Crystal record: WVRu2N2 (Imm2)

This crystal was derived from WMoRu2N2 (Imm2; itself made from Mo2N by substitution) by replacing Mo by V.

Method
PBEsol: plane-wave DFT (GPAW), gave the structure
MACE-MPA-0: machine-learned potential, relaxed for itself

Computing times, on virtual CPUs of a shared server
Method | k-points | One run
PBEsol (GPAW) | 12×12×12 | 4 min on 8 CPUs
MACE-MPA-0 | n/a | under 1 s on 1 CPU
One run is the wall time to compute the 6-atom cell from scratch, at fixed geometry with those k-points, plus any analysis of its bands, orbitals and charges, which differs between methods.

The density of states is a broadened average over interpolated bands, and can be 20% or more from the value at the Fermi level itself.

Structure
{"space_group": "Imm2 (No. 44)", "abc_angstrom": [3.985, 4.032, 8.362], "angles": [90, 90, 90], "sites": [["N", "2b", 0.5, 0, 0.2325], ["N", "2a", 0, 0, 0.4791], ["V", "2a", 0, 0, 0.2323], ["Ru", "2b", 0, 0.5, 0.0372], ["Ru", "2a", 0, 0, 0.7865], ["W", "2b", 0, 0.5, 0.4824]]}

Properties
Property | PBEsol | MACE-MPA-0
Formation energy (eV/atom) | −0.195 | −0.204
Volume per atom (Å³) | 11.20 | 11.45
Bulk modulus (GPa) | n/a | 206
Density of states at E_F (states/eV per atom) | 0.74 | n/a

It has no band gap in PBEsol, and the states at the Fermi level are mainly Ru d and V d.

Stability
At 0 K, MACE-MPA-0 finds no imaginary vibration in a supercell of 48 atoms.